Relaxed structures: Nb3Ge

In Nb3Ge, every Ge atom was replaced by Si, Sn or Sb. Each began in the structure of Nb3Ge, and the atoms and the lattice relaxed within its symmetry.

Nb3Si (Pm-3n), held on the lattice of Nb3Ge, relaxed in PBE (VASP):
{"group": "Pm-3n", "cell": {"a": 5.16}, "sites": [["Nb", "6c", 0, 0.5, 0.25], ["Si", "2a", 0, 0, 0]]}
